Computed properties of Sc4RhLi2Ga (R-3m)

Sc4RhLi2Ga was built from Sc4RhPd2Ga (R-3m) by replacing Pd by Li.

Method
Structure relaxed by r2SCAN in the program VASP. Also run on that structure: vdW-DF3-opt2 (Quantum ESPRESSO). Relaxed separately: PBEsol (VASP) and the machine-learned potential MACE-MPA-0.

Computing times, on virtual CPUs of a shared Intel Xeon server
Method | k-points | One run
r2SCAN (VASP) | 10×10×10 | not given
r2SCAN (GPAW) | 10×10×10 | 40 min on 8 CPUs
PBEsol (VASP) | 10×10×10 | not given
vdW-DF3-opt2 (Quantum ESPRESSO) | 10×10×10 | not given
MACE-MPA-0 | n/a | under 1 s on 1 CPU
One run is the wall time to compute the 8-atom cell from scratch, at fixed geometry with those k-points, plus any analysis of its bands, orbitals and charges, which differs between methods.

vdW-DF3-opt2 is a nonlocal van der Waals functional of the third generation, whose exchange and kernel were fitted together to molecular dimers. The density of states is a broadened average over interpolated bands, and can be 20% or more from the value at the Fermi level itself.

Structure
data_Sc4RhLi2Ga
_symmetry_space_group_name_H-M 'R-3m'
_symmetry_Int_Tables_number 166
_cell_length_a 4.697
_cell_length_b 4.697
_cell_length_c 23.225
_cell_angle_alpha 90
_cell_angle_beta 90
_cell_angle_gamma 120
loop_
_atom_site_label
_atom_site_fract_x
_atom_site_fract_y
_atom_site_fract_z
Sc1 0 0 0.1199
Sc2 0 0 0.3709
Ga1 0 0 0.5
Rh1 0 0 0
Li1 0 0 0.2492

Properties
Formation energy (eV/atom): r2SCAN gives −0.479, PBEsol gives −0.435, MACE-MPA-0 gives −0.449
Volume per atom (Å³): r2SCAN gives 18.49, PBEsol gives 17.89, MACE-MPA-0 gives 18.45
Bulk modulus (GPa): MACE-MPA-0 gives 62
Density of states at E_F (states/eV per atom): r2SCAN gives 0.70, PBEsol gives 0.76, vdW-DF3-opt2 gives 0.77

It has no band gap in r2SCAN, and the states at the Fermi level are mainly Sc d.

Stability
At 0 K, MACE-MPA-0 finds no imaginary vibration in a supercell of 64 atoms.